Crystal record: Sr2Pd3MgBi4 (P-4m2)

Sr2Pd3MgBi4 was built from Sr2Pd3AgBi4 (P-4m2) by replacing Ag by Mg.

Method
We optimised the atoms and lattice with plane-wave r2SCAN in our DFT code, keeping the symmetry. For comparison we relaxed it with PBEsol (our DFT code), the machine-learned potential SevenNet-0 and mBEEF (VASP).

Computing times, on virtual CPUs of a shared AMD EPYC server
Method | k-points | One run
r2SCAN (our DFT code) | 7×7×3 | 84 s on 1 CPU
r2SCAN (VASP) | 7×7×3 | not given
PBEsol (our DFT code) | 7×7×3 | 78 s on 1 CPU
r2SCAN+rVV10 (VASP) | 7×7×3 | not given
mBEEF (VASP) | 7×7×3 | not given
HSE06 (our DFT code) | 7×7×3 | 3.1 min on 8 CPUs
SevenNet-0 | n/a | under 1 s on 1 CPU
One run is the wall time to compute the 10-atom cell from scratch, at fixed geometry with those k-points, plus any analysis of its bands, orbitals and charges, which differs between methods.

mBEEF is a meta-GGA that was fitted to molecules, solids and adsorption together. The density of states is a broadened average over interpolated bands, and can be 20% or more from the value at the Fermi level itself.

Properties
Method | Formation energy (eV/atom) | Volume per atom (Å³) | Density of states at E_F (states/eV per atom) | Highest phonon at Γ (cm⁻¹)
r2SCAN | −0.637 | 26.33 | 0.33 | n/a
PBEsol | −0.593 | 25.68 | 0.34 | 248
SevenNet-0 | −0.603 | 26.98 | n/a | 225
mBEEF | −0.699 | 25.94 | 0.32 | n/a

It has no band gap in r2SCAN, and the states at the Fermi level are mainly Bi p and Pd d. It has none in HSE06 either. With 10×10×4 k-points in place of 7×7×3, r2SCAN gives a density of states at E_F of 0.39 states/eV per atom.

Stability
At 0 K, PBEsol finds a vibration that is very soft or unstable.

Structure
{"space_group": "P-4m2 (No. 115)", "abc_angstrom": [4.708, 4.708, 11.877], "angles": [90, 90, 90], "sites": [["Sr", "2g", 0, 0.5, 0.2532], ["Pd", "1a", 0, 0, 0], ["Pd", "2g", 0.5, 0, 0.3702], ["Mg", "1b", 0.5, 0.5, 0], ["Bi", "1c", 0.5, 0.5, 0.5], ["Bi", "1d", 0, 0, 0.5], ["Bi", "2g", 0.5, 0, 0.1405]]}